Relaxed structures: MgSe

In MgSe, one Mg atom in 27 was replaced by Fe, In or Au. All runs used one cell of 54 atoms, in which the atoms and the lattice relaxed.

Fe substituting for Mg in MgSe (F-43m), 1 in 27, spin-polarized, relaxed in PBEsol (VASP):
{"group": "F-43m", "cell": {"a": 17.773}, "sites": [["Fe", "4a", 0, 0, 0], ["Mg", "16e", 0.1667, 0.1667, 0.6667], ["Mg", "16e", 0.1668, 0.1668, 0.3332], ["Mg", "24f", 0, 0, 0.3334], ["Mg", "48h", 0, 0.1657, 0.1657], ["Se", "4d", 0.25, 0.25, 0.75], ["Se", "16e", 0.0795, 0.0795, 0.0795], ["Se", "16e", 0.0834, 0.0834, 0.4166], ["Se", "24g", 0.0829, 0.25, 0.25], ["Se", "48h", 0.0833, 0.0833, 0.75]]}

In substituting for Mg in MgSe (F-43m), 1 in 27, spin-polarized, relaxed in PBEsol (VASP):
{"group": "F-43m", "cell": {"a": 17.871}, "sites": [["In", "4a", 0, 0, 0], ["Mg", "16e", 0.1665, 0.1665, 0.3335], ["Mg", "16e", 0.1667, 0.1667, 0.6667], ["Mg", "24f", 0, 0, 0.3334], ["Mg", "48h", 0.0006, 0.1682, 0.8318], ["Se", "4d", 0.25, 0.25, 0.75], ["Se", "16e", 0.0832, 0.0832, 0.4168], ["Se", "16e", 0.0882, 0.0882, 0.0882], ["Se", "24g", 0.0839, 0.25, 0.25], ["Se", "48h", 0.0834, 0.0834, 0.7499]]}

Au substituting for Mg in MgSe (F-43m), 1 in 27, spin-polarized, relaxed in PBEsol (VASP):
{"group": "F-43m", "cell": {"a": 17.805}, "sites": [["Au", "4a", 0, 0, 0], ["Mg", "16e", 0.1666, 0.1666, 0.3334], ["Mg", "16e", 0.1667, 0.1667, 0.6667], ["Mg", "24f", 0, 0, 0.3334], ["Mg", "48h", 0.0006, 0.1665, 0.8335], ["Se", "4d", 0.25, 0.25, 0.75], ["Se", "16e", 0.0833, 0.0833, 0.4167], ["Se", "16e", 0.0837, 0.0837, 0.0837], ["Se", "24g", 0.0832, 0.25, 0.25], ["Se", "48h", "1/12", "1/12", 0.7498]]}
